Tetragonal Be2SeTe from first principles

Be2SeTe was built from Mg2SeTe (I-42d) by replacing Mg by Be.

Method
VASP relaxed the cell in r2SCAN, with PBE PAW potentials (Be, Se, Te), a 450 eV cutoff, Gaussian smearing of 0.02 eV. That geometry also served for the hybrid HSE06 (VASP). A copy was also relaxed with PBEsol (VASP).

Computing times, on virtual CPUs of a shared Intel Xeon server
Method | k-points | One run
r2SCAN (VASP) | 5×5×5 | not given
PBEsol (VASP) | 5×5×5 | not given
rSCAN (GPAW) | 5×5×5 | 1.8 min on 2 CPUs
SCAN+rVV10 (VASP) | 5×5×5 | not given
PBE0 (VASP) | 3×3×3 | not given
HSE06 (VASP) | 3×3×3 | not given
One run is the wall time to compute the 8-atom cell from scratch, at fixed geometry with those k-points, plus any analysis of its bands, orbitals and charges, which differs between methods.

Spin-orbit coupling is left out of the properties listed below, though the crystal holds Te. The thermal expansion is from quasi-harmonic theory to first order, for the perfect crystal. Against 74 measured crystals, r2SCAN's mean coefficient was typically 10% off, and one time in ten 30% or more. PBEsol's was no worse, at 9% and 21%. The phonons were computed in supercells, with k-meshes of their own. The learned potential's expansion is only a rough guide: typically 10% off PBEsol's, and at times a third or more.

Properties
Method | Band gap (eV) | Formation energy (eV/atom) | Volume per atom (Å³) | Mean linear thermal expansion coefficient at 300 K (10⁻⁶/K)
r2SCAN | 2.62 | −0.675 | 19.85 | 7.37
HSE06 | 2.97 | n/a | n/a | n/a
PBEsol | 2.04 | −0.551 | 19.39 | 6.98

In r2SCAN the gap is direct; the valence edge is mainly Te p and Se p.

Stability
At 0 K, r2SCAN finds no imaginary vibration at the zone centre.

Structure
{"space_group": "I-42d (No. 122)", "abc_angstrom": [5.418, 5.418, 10.823], "angles": [90, 90, 90], "sites": [["Be", "8d", 0.25, 0.222, 0.375], ["Se", "4b", 0, 0, 0.5], ["Te", "4a", 0, 0, 0]]}